Relaxed structures: Au3In2

In Au3In2, every Au atom was replaced by Ni or Pd. Each began in the structure of Au3In2, and the atoms and the lattice relaxed within its symmetry.

Au3In2 (P-3m1), unstable to distortion according to a learned potential, relaxed in r2SCAN-L (VASP):
{"group": "P-3m1", "cell": {"a": 4.678, "c": 5.802}, "sites": [["Au", "1a", 0, 0, 0], ["Au", "2d", "1/3", "2/3", 0.1967], ["In", "2d", "1/3", "2/3", 0.6814]]}

Ni3In2 (P-3m1), relaxed in r2SCAN-L (VASP):
{"group": "P-3m1", "cell": {"a": 4.127, "c": 5.34}, "sites": [["In", "2d", "1/3", "2/3", 0.6647], ["Ni", "1a", 0, 0, 0], ["Ni", "2d", "1/3", "2/3", 0.141]]}

Pd3In2 (P-3m1), unstable to distortion according to a learned potential, relaxed in r2SCAN-L (VASP):
{"group": "P-3m1", "cell": {"a": 4.498, "c": 5.509}, "sites": [["In", "2d", "1/3", "2/3", 0.6771], ["Pd", "1a", 0, 0, 0], ["Pd", "2d", "1/3", "2/3", 0.1785]]}

Ni3In2 (P-3m1), held on the lattice of Au3In2, spin-polarized, relaxed in r2SCAN (VASP):
{"group": "P-3m1", "cell": {"a": 4.625, "c": 5.742}, "sites": [["In", "2d", "1/3", "2/3", 0.6819], ["Ni", "1a", 0, 0, 0], ["Ni", "2d", "1/3", "2/3", 0.13]]}

Ni3In2 (P-3m1), held on the lattice of Au3In2, spin-polarized, relaxed in PBEsol (VASP):
{"group": "P-3m1", "cell": {"a": 4.578, "c": 5.697}, "sites": [["In", "2d", "1/3", "2/3", 0.688], ["Ni", "1a", 0, 0, 0], ["Ni", "2d", "1/3", "2/3", 0.1386]]}
